Relaxed structures: TaPtSi

In TaPtSi, every Ta atom was replaced by Ti, V or Nb. Each began in the structure of TaPtSi, and the atoms and the lattice relaxed within its symmetry.

VPtSi (F-43m), held on the lattice of TaPtSi, spin-polarized, relaxed in PBEsol (GPAW):
{"group": "F-43m", "cell": {"a": 5.951}, "sites": [["Pt", "4a", 0, 0, 0], ["Si", "4d", 0.25, 0.25, 0.75], ["V", "4c", 0.25, 0.25, 0.25]]}
